Cd3PdTe4 (P2/m)

This crystal was built from Mn3PdTe4 (P2/m; itself made from MnTe by substitution) by replacing Mn by Cd.

Structure relaxed by PBE in the program VASP. Relaxed separately: the machine-learned potential MACE-MPA-0.

Computing times, on virtual CPUs of a shared server
Method | k-points | One run
PBE (VASP) | 6×9×5 | 2.3 min on 6 CPUs
MACE-MPA-0 | n/a | under 1 s on 1 CPU
One run is the wall time to compute the 8-atom cell from scratch, at fixed geometry with those k-points, plus any analysis of its bands, orbitals and charges, which differs between methods.

An atom moved by 1.0 Å as the cell relaxed, so its bonds may not be those that it was built with. The cell's proportions changed by 49% as it relaxed. A machine-learned potential finds that this structure, once disturbed, distorts and gains at least 38 meV per atom.

The crystal is monoclinic (P2/m). Its primitive cell in fractional coordinates:
a, b, c = 7.909, 4.224, 8.017 Å; α, β, γ = 90°, 109.91°, 90°
Cd 0.5 0 0
Cd 0 0.5 0.5
Cd 0.5 0.5 0.5
Pd 0 0 0
Te 0.8644 0.5 0.7937
Te 0.1356 0.5 0.2063
Te 0.6876 0 0.353
Te 0.3124 0 0.647

Property | PBE | MACE-MPA-0
Formation energy (eV/atom) | −0.238 | −0.259
Volume per atom (Å³) | 31.48 | 31.18
Bulk modulus (GPa) | n/a | 28

It has no band gap in PBE. Local-orbital PBEsol in the program SIESTA has no result, as it relaxes the crystal to another structure.

At 0 K, MACE-MPA-0 finds a vibration that is very soft or unstable.